Magnetic moments of SrFe9As3P2 (P63/mmc)

The starting structure is that of SrNi9P5 (P63/mmc), with Ni replaced by Fe, and the P on one of its sites replaced by As.

VASP relaxed the atoms and the lattice in PBE, with PBE PAW potentials (P, Fe_pv, As, Sr_sv), a 520 eV cutoff, Gaussian smearing of 0.1 eV and 5×5×3 k-points along the computed cell's own vectors. The spins are collinear and spin–orbit coupling is left out, so no moment has an orbital part. An atom's moment is the part within a sphere round it, so the atoms' moments needn't add up to the cell's. In a test, such moments on V to Ni lay typically 0.2 to 0.4 μB from measured ordered moments. In a test, a search of spin orders like the one below ended with antiparallel spins for three in four known antiferromagnets, and with parallel ones for seven in eight ferromagnets.

Computing times, on virtual CPUs of a shared Intel Xeon server
Method | k-points | Work | Runs | Total CPU time
PBE (VASP) | 5×5×3 | 1 cell of 30 atoms, relaxed | 8 | 29 h
A total includes any relaxation, mostly from another method's geometry, and further runs for band edges, spin states, other properties or references, whose cells and meshes can differ.

The PBE formation energy is against the pure elements, each relaxed by the same method, and has no fitted corrections. In a test on known compounds, such values lay typically 0.05 eV per atom from measured enthalpies, and over 0.18 in one case of ten. It doesn't show whether the crystal is stable against other compounds.

The crystal is hexagonal (P63/mmc). Its 30-atom cell in extended XYZ format, in Å:
30
Lattice="6.9146 0 0 -3.4573 5.9882 0 0 0 10.2291" pbc="T T T"
P 3.457 1.996 5.864
P 0 3.992 0.75
P 0 3.992 4.365
P 3.457 1.996 9.479
Fe -1.344 3.216 6.19
Fe 3.457 0.444 1.076
Fe 2.113 2.772 1.076
Fe 1.344 3.216 6.19
Fe 0 5.545 6.19
Fe 4.802 2.772 4.039
Fe 3.457 0.444 4.039
Fe 4.802 2.772 1.076
Fe 2.113 2.772 4.039
Fe 1.344 3.216 9.153
Fe -1.344 3.216 9.153
Fe 0 5.545 9.153
Fe 2.188 1.263 7.672
Fe 0 2.527 2.557
Fe -1.269 4.725 2.557
Fe 4.726 1.263 7.672
Fe 3.457 3.461 7.672
Fe 1.269 4.725 2.557
As 1.81 5.037 7.672
As 3.457 4.086 2.557
As 5.267 0.951 2.557
As -1.81 5.037 7.672
As 0 1.902 7.672
As 1.647 0.951 2.557
Sr 0 0 5.115
Sr 0 0 0

Spin moments in μB, in the same order of atoms:
PBE: −0.03 0.03 −0.03 0.03 2.05 −2.05 −2.05 2.05 2.05 2.05 2.05 −2.05 2.05 −2.05 −2.05 −2.05 0.00 0.00 0.00 0.00 0.00 0.00 0.00 0.00 0.00 0.00 0.00 0.00 −0.03 0.03

Property | Method and value
Net spin moment of the 30-atom cell | PBE gives 0.00 μB
Formation energy | PBE gives −0.333 eV/atom
Volume | PBE gives 14.12 Å³ per atom

In PBE the state given has antiparallel spins that cancel, and no gap or one of under 0.1 eV. Its spins started with sizes of 3 μB on some of the Fe. The crystal was first relaxed from a start with parallel spins, and two other patterns of signs were then tried at that geometry. The lower lay 22 meV per atom of Fe below the first state, so it was relaxed in its turn and is the one given. The first had parallel spins, with a net moment of 21.31 μB for this cell. An order that wasn't tried may lie lower. The relaxation kept the symmetry of the atoms and their starting spins. Any distortions of under 0.02 Å were then averaged out.